Computed properties of Sn2Sb2Se5 (Cm)

This crystal was built from Sn2Sb2Te5 (Cm; itself made from Ge2Sb2Te5 by substitution) by replacing Te by Se.

We optimised the atoms and lattice with plane-wave PBEsol in VASP, keeping the symmetry. For comparison we relaxed it with the machine-learned potential MACE-MPA-0+D3(BJ).

Computing times, on virtual CPUs of a shared server
Method | k-points | One run
PBEsol (VASP) | 5×5×4 | 4.2 min on 1 CPU
mBJ (VASP) | 5×5×4 | 13 min on 4 CPUs
MACE-MPA-0+D3(BJ) | n/a | under 1 s on 1 CPU
One run is the wall time to compute the 9-atom cell from scratch, at fixed geometry with those k-points, plus any analysis of its bands, orbitals and charges, which differs between methods.

{"space_group": "Cm (No. 8)", "abc_angstrom": [12.996, 5.813, 9.212], "angles": [90, 134.86, 90], "sites": [["Sn", "2a", 0.4969, 0, 0.0088], ["Sn", "2a", 0.2861, 0, 0.1835], ["Sb", "2a", 0.1109, 0, 0.4187], ["Sb", "2a", 0.9027, 0, 0.5931], ["Se", "2a", 0.3919, 0, 0.5888], ["Se", "2a", 0.1949, 0, 0.7849], ["Se", "2a", 0.0009, 0, 0.9986], ["Se", "2a", 0.8054, 0, 0.214], ["Se", "2a", 0.6102, 0, 0.4096]]}

Sn has 6 Se at 2.78 to 3.12 Å; Sb has 6 Se at 2.72 to 3.04 Å.

At 0 K, MACE-MPA-0+D3(BJ) finds it unstable, with imaginary vibration at the zone centre (down to 33i cm⁻¹).

Property | Method and value
Formation energy (eV/atom) | PBEsol gives −0.310, MACE-MPA-0+D3(BJ) gives −0.348
Volume per atom (Å³) | PBEsol gives 27.40, MACE-MPA-0+D3(BJ) gives 27.24

It has no band gap in PBEsol.